Hexagonal MnHgO2 from first principles

The starting structure is that of AgCoO2 (P63/mmc), with Co replaced by Mn, and Ag replaced by Hg.

Method
VASP relaxed the atoms and the lattice in PBE+U, with PBE PAW potentials (O, Mn_pv, Hg), a 520 eV cutoff, Gaussian smearing of 0.05 eV, U = 3.9 eV on Mn d and 9×9×1 k-points along the computed cell's own vectors. r2SCAN was run once at that geometry, with no U, from the same starting spins. The spins are collinear and spin–orbit coupling is left out, so no moment has an orbital part. An atom's moment is the part within a sphere round it, so the atoms' moments needn't add up to the cell's. In a test, such moments on V to Ni lay typically 0.2 to 0.4 μB from measured ordered moments. In a test, a search of spin orders like the one below ended with antiparallel spins for three in four known antiferromagnets, and with parallel ones for seven in eight ferromagnets.

Computing times, on virtual CPUs of a shared server
Method | k-points | Work | Runs | Total CPU time
PBE+U (VASP) | 9×9×1 | 1 cell of 16 atoms, relaxed | 5 | 2.4 h
r2SCAN (VASP) | 9×9×1 | 1 cell of 16 atoms, fixed geometry | 1 | 28 min
A total includes any relaxation, mostly from another method's geometry, and further runs for band edges, spin states, other properties or references, whose cells and meshes can differ.

A machine-learned potential finds that the relaxed structure, once disturbed, distorts and gains about 12 meV per atom or more. In a metal, r2SCAN tends to overstate moments. The PBE+U formation energy is against the pure elements, each relaxed by the same method but with no U on Mn. It includes the fitted corrections of Wang et al. (2021) that the Materials Project uses: −0.687 eV for each O and −1.668 eV for each Mn. In a test on known compounds, such values lay typically 0.05 eV per atom from measured enthalpies, and over 0.18 in one case of ten. It doesn't show whether the crystal is stable against other compounds.

Structure
The crystal is hexagonal, P63/mmc (No. 194), with a = 3.001 Å, c = 29.814 Å. These and the sites are of the conventional cell, and the computed one has 16 atoms.

Element | Site | Position | Spin moment in PBE+U (μB) | Spin moment in r2SCAN (μB)
O | 4e | 0, 0, 0.0922 | −0.16 | −0.06
O | 4f | 2/3, 1/3, 0.1579 | −0.16 | −0.06
Mn | 4f | 1/3, 2/3, 0.1250 | 3.64 | 3.37
Hg | 2a | 0, 0, 0 | 0.04 | 0.02
Hg | 2d | 2/3, 1/3, 1/4 | 0.04 | 0.02

Results
Property | Method and value
Net spin moment of the 16-atom cell | PBE+U gives 13.71 μB, r2SCAN gives 13.41 μB
Formation energy | PBE+U gives −1.373 eV/atom
Volume | PBE+U gives 14.54 Å³ per atom

In PBE+U the state given has parallel spins, and no gap or one of under 0.1 eV. Its spins started with sizes of 5 μB on Mn. The crystal was first relaxed from a start with parallel spins, and one other pattern of signs was then tried at that geometry. The first state is the one given. The other had antiparallel spins that cancel, and lay 1 meV per atom of Mn above it. So small a difference leaves the true order open. The relaxation kept the symmetry of the atoms and their starting spins. Any distortions of under 0.02 Å were then averaged out.